Sc6FeCoAg4 (Amm2)

This crystal was modelled from Sc3CoAg2 (Cmmm) by replacing 50% of the Co by Fe in an ordered pattern.

How was it computed?
We optimised the atoms and lattice with plane-wave r2SCAN in our DFT code, keeping the symmetry. For comparison we relaxed it with the hybrid HSE06 (our DFT code) and PBEsol (our DFT code).

Computing times, on virtual CPUs of a shared AMD EPYC server
Method | k-points | One run
r2SCAN (our DFT code) | 7×7×5 | 2.8 min on 1 CPU
r2SCAN (VASP) | 7×7×5 | not given
PBEsol (our DFT code) | 7×7×5 | 92 s on 1 CPU
r2SCAN (our DFT code, second run) | 7×7×5 | 1.8 min on 1 CPU
TM (VASP) | 7×7×5 | not given
HSE06 (our DFT code) | 7×7×5 | 2.7 min on 12 CPUs
One run is the wall time to compute the 12-atom cell from scratch, at fixed geometry with those k-points, plus any analysis of its bands, orbitals and charges, which differs between methods.

The properties listed below are for a state with no moment on Co or Fe. HSE06 tends to make a metal's bands too wide and its moments too large, so a GGA is often nearer to measurement. The density of states is a broadened average over interpolated bands, and can be 20% or more from the value at the Fermi level itself. The k-mesh alone can make changes of about 3% in the density of states, so its trend here is hardly resolved.

Where are the atoms?
data_Sc6FeCoAg4
_symmetry_space_group_name_H-M 'Amm2'
_symmetry_Int_Tables_number 38
_cell_length_a 6.82
_cell_length_b 4.636
_cell_length_c 13.826
_cell_angle_alpha 90
_cell_angle_beta 90
_cell_angle_gamma 90
loop_
_atom_site_label
_atom_site_fract_x
_atom_site_fract_y
_atom_site_fract_z
Sc1 0.2323 0 0.0005
Sc2 0.2244 0 0.3259
Sc3 0.2246 0 0.6738
Fe1 0 0 0.1668
Co1 0 0 0.8314
Ag1 0 0 0.5016
Ag2 0.5 0 0.4991
Ag3 0.5 0 0.1647
Ag4 0.5 0 0.836

What does the calculation predict?
Formation energy (eV/atom): r2SCAN gives −0.189, HSE06 gives −0.121, PBEsol gives −0.272
Volume per atom (Å³): r2SCAN gives 18.21, HSE06 gives 18.45, PBEsol gives 17.69
Density of states within 0.4 eV of E_F (states/eV per atom): r2SCAN gives 0.72, HSE06 gives 0.54, PBEsol gives 0.77

It has no band gap in r2SCAN. It has none in HSE06 either.

What is known of its stability?
At 0 K, the machine-learned potential SevenNet-0 finds no imaginary vibration at the zone centre.